Relaxed structures: ScPt2Ag

In ScPt2Ag, a fraction x of the Pt atoms was replaced by Co. Every composition used one cell of 8 atoms with 4 of these sites, and the atoms and the lattice relaxed.

ScPt2Ag (P4/mmm), relaxed in r2SCAN+rVV10:
{"group": "P4/mmm", "cell": {"a": 4.09, "c": 3.849}, "sites": [["Ag", "1c", 0.5, 0.5, 0], ["Pt", "2e", 0, 0.5, 0.5], ["Sc", "1a", 0, 0, 0]]}

ScPt2Ag (P4/mmm), relaxed in HSE06:
{"group": "P4/mmm", "cell": {"a": 4.113, "c": 3.857}, "sites": [["Ag", "1c", 0.5, 0.5, 0], ["Pt", "2e", 0, 0.5, 0.5], ["Sc", "1a", 0, 0, 0]]}

Sc2CoPt3Ag2 (Fmmm), spin-polarized, relaxed in PBEsol:
{"group": "Fmmm", "cell": {"a": 7.659, "b": 8.029, "c": 8.033}, "sites": [["Ag", "8e", 0.25, 0.25, 0], ["Co", "4b", 0, 0, 0.5], ["Pt", "4a", 0, 0, 0], ["Pt", "8c", 0, 0.25, 0.25], ["Sc", "8d", 0.25, 0, 0.25]]}

Sc2CoPt3Ag2 (Fmmm), spin-polarized, relaxed in r2SCAN+rVV10:
{"group": "Fmmm", "cell": {"a": 7.733, "b": 7.955, "c": 8.219}, "sites": [["Ag", "8e", 0.25, 0.25, 0], ["Co", "4b", 0, 0, 0.5], ["Pt", "4a", 0, 0, 0], ["Pt", "8c", 0, 0.25, 0.25], ["Sc", "8d", 0.25, 0, 0.25]]}

ScCoPtAg (Pmmm), spin-polarized, relaxed in r2SCAN:
{"group": "Pmmm", "cell": {"a": 3.943, "b": 3.958, "c": 3.996}, "sites": [["Ag", "1g", 0, 0.5, 0.5], ["Co", "1d", 0.5, 0, 0.5], ["Pt", "1f", 0.5, 0.5, 0], ["Sc", "1a", 0, 0, 0]]}

ScCoPtAg (Pmmm), spin-polarized, relaxed in PBEsol:
{"group": "Pmmm", "cell": {"a": 3.799, "b": 3.938, "c": 3.984}, "sites": [["Ag", "1g", 0, 0.5, 0.5], ["Co", "1d", 0.5, 0, 0.5], ["Pt", "1f", 0.5, 0.5, 0], ["Sc", "1a", 0, 0, 0]]}

ScCoPtAg (Pmmm), spin-polarized, relaxed in r2SCAN+rVV10:
{"group": "Pmmm", "cell": {"a": 3.915, "b": 3.947, "c": 3.976}, "sites": [["Ag", "1g", 0, 0.5, 0.5], ["Co", "1d", 0.5, 0, 0.5], ["Pt", "1f", 0.5, 0.5, 0], ["Sc", "1a", 0, 0, 0]]}

ScCoPtAg (Pmmm), spin-polarized, relaxed in HSE06 (doubtful):
{"group": "Pmmm", "cell": {"a": 3.905, "b": 4.057, "c": 4.082}, "sites": [["Ag", "1d", 0.5, 0, 0.5], ["Co", "1g", 0, 0.5, 0.5], ["Pt", "1f", 0.5, 0.5, 0], ["Sc", "1a", 0, 0, 0]]}

Sc2Co3PtAg2 (Fmmm), spin-polarized, unstable to distortion according to a learned potential, relaxed in PBEsol:
{"group": "Fmmm", "cell": {"a": 7.529, "b": 7.797, "c": 7.852}, "sites": [["Ag", "8d", 0.25, 0, 0.25], ["Co", "4b", 0, 0, 0.5], ["Co", "8c", 0, 0.25, 0.25], ["Pt", "4a", 0, 0, 0], ["Sc", "8e", 0.25, 0.25, 0]]}

Sc2Co3PtAg2 (Fmmm), spin-polarized, unstable to distortion according to a learned potential, relaxed in r2SCAN+rVV10:
{"group": "Fmmm", "cell": {"a": 7.775, "b": 7.798, "c": 7.852}, "sites": [["Ag", "8c", 0, 0.25, 0.25], ["Co", "4b", 0, 0, 0.5], ["Co", "8d", 0.25, 0, 0.25], ["Pt", "4a", 0, 0, 0], ["Sc", "8e", 0.25, 0.25, 0]]}

ScCo2Ag (P4/mmm), spin-polarized, relaxed in r2SCAN:
{"group": "P4/mmm", "cell": {"a": 3.852, "c": 3.937}, "sites": [["Ag", "1c", 0.5, 0.5, 0], ["Co", "2e", 0, 0.5, 0.5], ["Sc", "1a", 0, 0, 0]]}

ScCo2Ag (P4/mmm), spin-polarized, relaxed in r2SCAN+rVV10:
{"group": "P4/mmm", "cell": {"a": 3.842, "c": 3.891}, "sites": [["Ag", "1c", 0.5, 0.5, 0], ["Co", "2e", 0, 0.5, 0.5], ["Sc", "1a", 0, 0, 0]]}

ScCo2Ag (P4/mmm), spin-polarized, relaxed in HSE06 (doubtful):
{"group": "P4/mmm", "cell": {"a": 3.84, "c": 4.285}, "sites": [["Ag", "1c", 0.5, 0.5, 0], ["Co", "2e", 0, 0.5, 0.5], ["Sc", "1a", 0, 0, 0]]}
